Relaxed structures: Y4Zn3Al

In Y4Zn3Al, one Y atom in 16 (next to 2 Al and 6 Zn) was replaced by Ca, Zr or Hf. All runs used one cell of 32 atoms, in which the atoms and the lattice relaxed.

Y4Zn3Al (Pmmm), relaxed in r2SCAN+SOC:
{"group": "Pmmm", "cell": {"a": 3.568, "b": 5.065, "c": 10.129}, "sites": [["Al", "1h", 0.5, 0.5, 0.5], ["Y", "1a", 0, 0, 0], ["Y", "1c", 0, 0, 0.5], ["Y", "2r", 0, 0.5, 0.2464], ["Zn", "1f", 0.5, 0.5, 0], ["Zn", "2s", 0.5, 0, 0.2518]]}

Y4Zn3Al (Pmmm), relaxed in HSE06:
{"group": "Pmmm", "cell": {"a": 3.588, "b": 5.084, "c": 10.173}, "sites": [["Al", "1h", 0.5, 0.5, 0.5], ["Y", "1a", 0, 0, 0], ["Y", "1c", 0, 0, 0.5], ["Y", "2r", 0, 0.5, 0.2481], ["Zn", "1f", 0.5, 0.5, 0], ["Zn", "2s", 0.5, 0, 0.2515]]}

Y4Zn3Al (Pmmm), relaxed in HSE12s:
{"group": "Pmmm", "cell": {"a": 3.597, "b": 5.1, "c": 10.203}, "sites": [["Al", "1h", 0.5, 0.5, 0.5], ["Y", "1a", 0, 0, 0], ["Y", "1c", 0, 0, 0.5], ["Y", "2r", 0, 0.5, 0.2486], ["Zn", "1f", 0.5, 0.5, 0], ["Zn", "2s", 0.5, 0, 0.2508]]}

Ca substituting for Y (next to 2 Al and 6 Zn) in Y4Zn3Al (Pmmm), 1 in 16, relaxed in r2SCAN:
{"group": "Fmm2", "cell": {"a": 10.141, "b": 14.292, "c": 20.281}, "sites": [["Al", "8c", 0, 0.1252, 0.4977], ["Al", "8c", 0, 0.1256, 0.0023], ["Ca", "4a", 0, 0, 0.873], ["Y", "4a", 0, 0, 0.1286], ["Y", "4a", 0, 0, 0.3716], ["Y", "4a", 0, 0, 0.624], ["Y", "8b", 0.25, 0.25, 0.0019], ["Y", "8b", 0.25, 0.25, 0.2492], ["Y", "8c", 0, 0.2445, 0.8728], ["Y", "8c", 0, 0.2487, 0.6266], ["Y", "8d", 0.2465, 0, 0.7517], ["Y", "8d", 0.2476, 0, 0.9987], ["Zn", "8c", 0, 0.1259, 0.2499], ["Zn", "8c", 0, 0.1262, 0.7464], ["Zn", "16e", 0.2432, 0.1287, 0.377], ["Zn", "16e", 0.2489, 0.1231, 0.1251]]}

Ca substituting for Y (next to 2 Al and 6 Zn) in Y4Zn3Al (Pmmm), 1 in 16, relaxed in PBEsol:
{"group": "Fmm2", "cell": {"a": 10.013, "b": 14.137, "c": 20.051}, "sites": [["Al", "8c", 0, 0.1253, 0.4975], ["Al", "8c", 0, 0.1255, 0.0017], ["Ca", "4a", 0, 0, 0.8728], ["Y", "4a", 0, 0, 0.1281], ["Y", "4a", 0, 0, 0.3716], ["Y", "4a", 0, 0, 0.6237], ["Y", "8b", 0.25, 0.25, 0.0022], ["Y", "8b", 0.25, 0.25, 0.2494], ["Y", "8c", 0, 0.2449, 0.8727], ["Y", "8c", 0, 0.249, 0.6262], ["Y", "8d", 0.2474, 0, 0.7516], ["Y", "8d", 0.2478, 0, 0.9991], ["Zn", "8c", 0, 0.1259, 0.2495], ["Zn", "8c", 0, 0.1262, 0.7459], ["Zn", "16e", 0.2432, 0.1289, 0.3777], ["Zn", "16e", 0.2491, 0.1231, 0.1253]]}

Ca substituting for Y (next to 2 Al and 6 Zn) in Y4Zn3Al (Pmmm), 1 in 16, relaxed in HSE06:
{"group": "Fmm2", "cell": {"a": 10.184, "b": 14.367, "c": 20.382}, "sites": [["Al", "8c", 0, 0.1251, 0.4982], ["Al", "8c", 0, 0.1258, 0.0021], ["Ca", "4a", 0, 0, 0.8735], ["Y", "4a", 0, 0, 0.1273], ["Y", "4a", 0, 0, 0.3727], ["Y", "4a", 0, 0, 0.6235], ["Y", "8b", 0.25, 0.25, 0.0016], ["Y", "8b", 0.25, 0.25, 0.2494], ["Y", "8c", 0, 0.2455, 0.8737], ["Y", "8c", 0, 0.2489, 0.6258], ["Y", "8d", 0.2474, 0, 0.7513], ["Y", "8d", 0.2476, 0, 0.9991], ["Zn", "8c", 0, 0.1255, 0.2495], ["Zn", "8c", 0, 0.1265, 0.7462], ["Zn", "16e", 0.2438, 0.1279, 0.3768], ["Zn", "16e", 0.2489, 0.1238, 0.1255]]}

Ca substituting for Y (next to 2 Al and 6 Zn) in Y4Zn3Al (Pmmm), 1 in 16, relaxed in HSE12s:
{"group": "Fmm2", "cell": {"a": 10.215, "b": 14.409, "c": 20.443}, "sites": [["Al", "8c", 0, 0.1251, 0.4983], ["Al", "8c", 0, 0.1258, 0.002], ["Ca", "4a", 0, 0, 0.8736], ["Y", "4a", 0, 0, 0.127], ["Y", "4a", 0, 0, 0.3731], ["Y", "4a", 0, 0, 0.6234], ["Y", "8b", 0.25, 0.25, 0.0015], ["Y", "8b", 0.25, 0.25, 0.2495], ["Y", "8c", 0, 0.2458, 0.874], ["Y", "8c", 0, 0.249, 0.6256], ["Y", "8d", 0.2476, 0, 0.7512], ["Y", "8d", 0.2476, 0, 0.9991], ["Zn", "8c", 0, 0.1255, 0.2497], ["Zn", "8c", 0, 0.1264, 0.7465], ["Zn", "16e", 0.2442, 0.1276, 0.3764], ["Zn", "16e", 0.2491, 0.1239, 0.1256]]}

Zr substituting for Y (next to 2 Al and 6 Zn) in Y4Zn3Al (Pmmm), 1 in 16, relaxed in r2SCAN:
{"group": "Fmm2", "cell": {"a": 10.075, "b": 14.235, "c": 20.134}, "sites": [["Al", "8c", 0, 0.1222, 0.9951], ["Al", "8c", 0, 0.1234, 0.5021], ["Y", "4a", 0, 0, 0.1253], ["Y", "4a", 0, 0, 0.3743], ["Y", "4a", 0, 0, 0.6297], ["Y", "8b", 0.25, 0.25, 0.2501], ["Y", "8b", 0.25, 0.25, 0.4989], ["Y", "8c", 0, 0.2449, 0.3736], ["Y", "8c", 0, 0.2487, 0.1269], ["Y", "8d", 0.2494, 0, 0.2499], ["Y", "8d", 0.2496, 0, 0.4994], ["Zn", "8c", 0, 0.1214, 0.7564], ["Zn", "8c", 0, 0.1237, 0.25], ["Zn", "16e", 0.2382, 0.1209, 0.8748], ["Zn", "16e", 0.2481, 0.125, 0.6233], ["Zr", "4a", 0, 0, 0.8734]]}

Zr substituting for Y (next to 2 Al and 6 Zn) in Y4Zn3Al (Pmmm), 1 in 16, relaxed in PBEsol:
{"group": "Fmm2", "cell": {"a": 9.96, "b": 14.061, "c": 19.919}, "sites": [["Al", "8c", 0, 0.1228, 0.996], ["Al", "8c", 0, 0.1238, 0.5021], ["Y", "4a", 0, 0, 0.1254], ["Y", "4a", 0, 0, 0.3745], ["Y", "4a", 0, 0, 0.6293], ["Y", "8b", 0.25, 0.25, 0.2501], ["Y", "8b", 0.25, 0.25, 0.4986], ["Y", "8c", 0, 0.2456, 0.3736], ["Y", "8c", 0, 0.2491, 0.1272], ["Y", "8d", 0.2495, 0, 0.4993], ["Y", "8d", 0.25, 0, 0.2498], ["Zn", "8c", 0, 0.1209, 0.7565], ["Zn", "8c", 0, 0.1231, 0.2501], ["Zn", "16e", 0.2389, 0.1205, 0.8746], ["Zn", "16e", 0.2487, 0.1254, 0.6229], ["Zr", "4a", 0, 0, 0.8742]]}

Zr substituting for Y (next to 2 Al and 6 Zn) in Y4Zn3Al (Pmmm), 1 in 16, relaxed in HSE06:
{"group": "Fmm2", "cell": {"a": 10.109, "b": 14.305, "c": 20.219}, "sites": [["Al", "8c", 0, 0.1223, 0.5046], ["Al", "8c", 0, 0.1232, 0.9982], ["Y", "4a", 0, 0, 0.125], ["Y", "4a", 0, 0, 0.3753], ["Y", "4a", 0, 0, 0.8713], ["Y", "8b", 0.25, 0.25, 0.001], ["Y", "8b", 0.25, 0.25, 0.25], ["Y", "8c", 0, 0.2452, 0.1255], ["Y", "8c", 0, 0.2489, 0.3741], ["Y", "8d", 0.2497, 0, 0.0009], ["Y", "8d", 0.2498, 0, 0.2499], ["Zn", "8c", 0, 0.1211, 0.7435], ["Zn", "8c", 0, 0.1241, 0.2496], ["Zn", "16e", 0.239, 0.1214, 0.6256], ["Zn", "16e", 0.2481, 0.1246, 0.8766], ["Zr", "4a", 0, 0, 0.6253]]}

Zr substituting for Y (next to 2 Al and 6 Zn) in Y4Zn3Al (Pmmm), 1 in 16, relaxed in HSE12s:
{"group": "Fmm2", "cell": {"a": 10.145, "b": 14.334, "c": 20.276}, "sites": [["Al", "8c", 0, 0.1221, 0.9953], ["Al", "8c", 0, 0.1233, 0.5016], ["Y", "4a", 0, 0, 0.1245], ["Y", "4a", 0, 0, 0.375], ["Y", "4a", 0, 0, 0.6282], ["Y", "8b", 0.25, 0.25, 0.25], ["Y", "8b", 0.25, 0.25, 0.4993], ["Y", "8c", 0, 0.2455, 0.3746], ["Y", "8c", 0, 0.249, 0.1256], ["Y", "8d", 0.2497, 0, 0.4992], ["Y", "8d", 0.25, 0, 0.7502], ["Zn", "8c", 0, 0.1212, 0.7561], ["Zn", "8c", 0, 0.124, 0.2501], ["Zn", "16e", 0.2393, 0.1214, 0.8744], ["Zn", "16e", 0.2484, 0.1246, 0.624], ["Zr", "4a", 0, 0, 0.8749]]}

Hf substituting for Y (next to 2 Al and 6 Zn) in Y4Zn3Al (Pmmm), 1 in 16, relaxed in r2SCAN:
{"group": "Fmm2", "cell": {"a": 10.064, "b": 14.228, "c": 20.113}, "sites": [["Al", "8c", 0, 0.1219, 0.994], ["Al", "8c", 0, 0.1232, 0.5025], ["Hf", "4a", 0, 0, 0.8734], ["Y", "4a", 0, 0, 0.1248], ["Y", "4a", 0, 0, 0.3745], ["Y", "4a", 0, 0, 0.6299], ["Y", "8b", 0.25, 0.25, 0.2499], ["Y", "8b", 0.25, 0.25, 0.4989], ["Y", "8c", 0, 0.2438, 0.3736], ["Y", "8c", 0, 0.2487, 0.127], ["Y", "8d", 0.2496, 0, 0.2501], ["Y", "8d", 0.2499, 0, 0.4992], ["Zn", "8c", 0, 0.1204, 0.758], ["Zn", "8c", 0, 0.1231, 0.2495], ["Zn", "16e", 0.2346, 0.1197, 0.8747], ["Zn", "16e", 0.2484, 0.125, 0.6232]]}

Hf substituting for Y (next to 2 Al and 6 Zn) in Y4Zn3Al (Pmmm), 1 in 16, relaxed in PBEsol:
{"group": "Fmm2", "cell": {"a": 9.951, "b": 14.054, "c": 19.905}, "sites": [["Al", "8c", 0, 0.1225, 0.9953], ["Al", "8c", 0, 0.1236, 0.5024], ["Hf", "4a", 0, 0, 0.8742], ["Y", "4a", 0, 0, 0.1252], ["Y", "4a", 0, 0, 0.3746], ["Y", "4a", 0, 0, 0.6295], ["Y", "8b", 0.25, 0.25, 0.2499], ["Y", "8b", 0.25, 0.25, 0.4986], ["Y", "8c", 0, 0.2448, 0.3736], ["Y", "8c", 0, 0.2492, 0.1274], ["Y", "8d", 0.2498, 0, 0.7498], ["Y", "8d", 0.2499, 0, 0.4991], ["Zn", "8c", 0, 0.12, 0.758], ["Zn", "8c", 0, 0.1225, 0.2498], ["Zn", "16e", 0.2361, 0.1194, 0.8745], ["Zn", "16e", 0.249, 0.1254, 0.6227]]}

Hf substituting for Y (next to 2 Al and 6 Zn) in Y4Zn3Al (Pmmm), 1 in 16, relaxed in r2SCAN+SOC:
{"group": "Fmm2", "cell": {"a": 10.063, "b": 14.225, "c": 20.11}, "sites": [["Al", "8c", 0, 0.1219, 0.994], ["Al", "8c", 0, 0.1231, 0.5026], ["Hf", "4a", 0, 0, 0.8734], ["Y", "4a", 0, 0, 0.1248], ["Y", "4a", 0, 0, 0.3745], ["Y", "4a", 0, 0, 0.63], ["Y", "8b", 0.25, 0.25, 0.2499], ["Y", "8b", 0.25, 0.25, 0.4989], ["Y", "8c", 0, 0.2438, 0.3736], ["Y", "8c", 0, 0.2487, 0.127], ["Y", "8d", 0.2496, 0, 0.2501], ["Y", "8d", 0.2499, 0, 0.4992], ["Zn", "8c", 0, 0.1204, 0.7581], ["Zn", "8c", 0, 0.1231, 0.2495], ["Zn", "16e", 0.2344, 0.1196, 0.8747], ["Zn", "16e", 0.2484, 0.1249, 0.6232]]}

Hf substituting for Y (next to 2 Al and 6 Zn) in Y4Zn3Al (Pmmm), 1 in 16, relaxed in HSE06:
{"group": "Fmm2", "cell": {"a": 10.103, "b": 14.3, "c": 20.206}, "sites": [["Al", "8c", 0, 0.1221, 0.5052], ["Al", "8c", 0, 0.123, 0.998], ["Hf", "4a", 0, 0, 0.6254], ["Y", "4a", 0, 0, 0.125], ["Y", "4a", 0, 0, 0.3754], ["Y", "4a", 0, 0, 0.8713], ["Y", "8b", 0.25, 0.25, 0.0008], ["Y", "8b", 0.25, 0.25, 0.2503], ["Y", "8c", 0, 0.2448, 0.1255], ["Y", "8c", 0, 0.249, 0.374], ["Y", "8d", 0.2498, 0, 0.7497], ["Y", "8d", 0.2499, 0, 0.5011], ["Zn", "8c", 0, 0.1206, 0.7425], ["Zn", "8c", 0, 0.1236, 0.25], ["Zn", "16e", 0.2369, 0.1207, 0.6256], ["Zn", "16e", 0.2485, 0.1243, 0.8766]]}

Hf substituting for Y (next to 2 Al and 6 Zn) in Y4Zn3Al (Pmmm), 1 in 16, relaxed in HSE12s:
{"group": "Fmm2", "cell": {"a": 10.14, "b": 14.328, "c": 20.264}, "sites": [["Al", "8c", 0, 0.1219, 0.9948], ["Al", "8c", 0, 0.1232, 0.5018], ["Hf", "4a", 0, 0, 0.8748], ["Y", "4a", 0, 0, 0.1244], ["Y", "4a", 0, 0, 0.375], ["Y", "4a", 0, 0, 0.6281], ["Y", "8b", 0.25, 0.25, 0.2497], ["Y", "8b", 0.25, 0.25, 0.4995], ["Y", "8c", 0, 0.2451, 0.3746], ["Y", "8c", 0, 0.2491, 0.1256], ["Y", "8d", 0.2495, 0, 0.7505], ["Y", "8d", 0.2499, 0, 0.999], ["Zn", "8c", 0, 0.1207, 0.757], ["Zn", "8c", 0, 0.1235, 0.2497], ["Zn", "16e", 0.2374, 0.1208, 0.8744], ["Zn", "16e", 0.2488, 0.1243, 0.624]]}
